Orthorhombic CoWO3F2 from first principles

The starting structure is that of CuWO3F2 (P21/m), with Cu replaced by Co.

Method
VASP relaxed the atoms and the lattice in PBE+U, with PBE PAW potentials (O, F, Co, W_sv), a 520 eV cutoff, Gaussian smearing of 0.05 eV, U = 3.32 eV on Co d, U = 6.2 eV on W d and 5×3×2 k-points along the computed cell's own vectors. r2SCAN was run once at that geometry, with no U, from the same starting spins. The spins are collinear and spin–orbit coupling is left out, so no moment has an orbital part. An atom's moment is the part within a sphere round it, so the atoms' moments needn't add up to the cell's. In a test, such moments on V to Ni lay typically 0.2 to 0.4 μB from measured ordered moments. In a test, a search of spin orders like the one below ended with antiparallel spins for three in four known antiferromagnets, and with parallel ones for seven in eight ferromagnets.

Computing times, on virtual CPUs of a shared Intel Xeon server
Method | k-points | Work | Runs | Total CPU time
PBE+U (VASP) | 5×3×2 | 1 cell of 28 atoms, relaxed | 8 | 31 h
r2SCAN (VASP) | 5×3×2 | 1 cell of 28 atoms, fixed geometry | 1 | 2.5 h
A total includes any relaxation, mostly from another method's geometry, and further runs for band edges, spin states, other properties or references, whose cells and meshes can differ.

The PBE+U formation energy is against the pure elements, each relaxed by the same method but with no U on Co or W. It includes the fitted corrections of Wang et al. (2021) that the Materials Project uses: −0.687 eV for each O, −0.462 eV for each F, −1.638 eV for each Co and −4.438 eV for each W. In a test on known compounds, such values lay typically 0.05 eV per atom from measured enthalpies, and over 0.18 in one case of ten. It doesn't show whether the crystal is stable against other compounds.

Structure
The crystal is orthorhombic (Cmcm). Its 28-atom cell in POSCAR format:
CoWO3F2
1.0
-1.6383 0 5.1739
7.4646 0 -0.3341
0 9.8167 0
O F Co W
12 8 4 4
Direct
0.8114 0.0778 0.6108
0.1886 0.4222 0.3892
0.1886 0.4222 0.1108
0.8759 0.094 0.25
0.1241 0.406 0.75
0.8114 0.0778 0.8892
0.8114 0.5778 0.6108
0.1886 0.9222 0.3892
0.1886 0.9222 0.1108
0.8759 0.594 0.25
0.1241 0.906 0.75
0.8114 0.5778 0.8892
0.3574 0.2143 0.8915
0.6426 0.2857 0.1085
0.6426 0.2857 0.3915
0.3574 0.2143 0.6085
0.3574 0.7143 0.8915
0.6426 0.7857 0.1085
0.6426 0.7857 0.3915
0.3574 0.7143 0.6085
0.5 0 0.5
0.5 0 0
0.5 0.5 0.5
0.5 0.5 0
0.9597 0.3649 0.25
0.0403 0.1351 0.75
0.9597 0.8649 0.25
0.0403 0.6351 0.75

Spin moments in μB, in the same order of atoms:
PBE+U: 0.02 −0.02 0.02 0.00 0.00 −0.02 −0.02 0.02 −0.02 0.00 0.00 0.02 0.00 0.00 0.00 0.00 0.00 0.00 0.00 0.00 2.78 −2.78 −2.78 2.78 0.00 0.00 0.00 0.00
r2SCAN: 0.03 −0.03 0.03 0.00 0.00 −0.03 −0.03 0.03 −0.03 0.00 0.00 0.03 0.00 0.00 0.00 0.00 0.00 0.00 0.00 0.00 2.75 −2.75 −2.75 2.75 0.00 0.00 0.00 0.00

Results
Property | Method and value
Net spin moment of the 28-atom cell | PBE+U gives 0.00 μB, r2SCAN gives 0.00 μB
Formation energy | PBE+U gives −2.234 eV/atom
Volume | PBE+U gives 13.35 Å³ per atom

In PBE+U the state given has antiparallel spins that cancel, and a gap at the computed k-points. Its spins started with sizes of 4 μB on Co. The cell was doubled to hold this order. The crystal was first relaxed from a start with parallel spins, and two other patterns of signs were then tried at that geometry. The lower lay 6 meV per atom of Co below the first state, so it was relaxed in its turn and is the one given. The first had parallel spins, with a net moment of 12.00 μB for this cell. So small a difference leaves the true order open. The relaxation kept the symmetry of the atoms and their starting spins. Any distortions of under 0.02 Å were then averaged out. The crystal started in the space group P21/m and ended in Cmcm. That change may belong to this one state at 0 K, and need not be seen in a sample.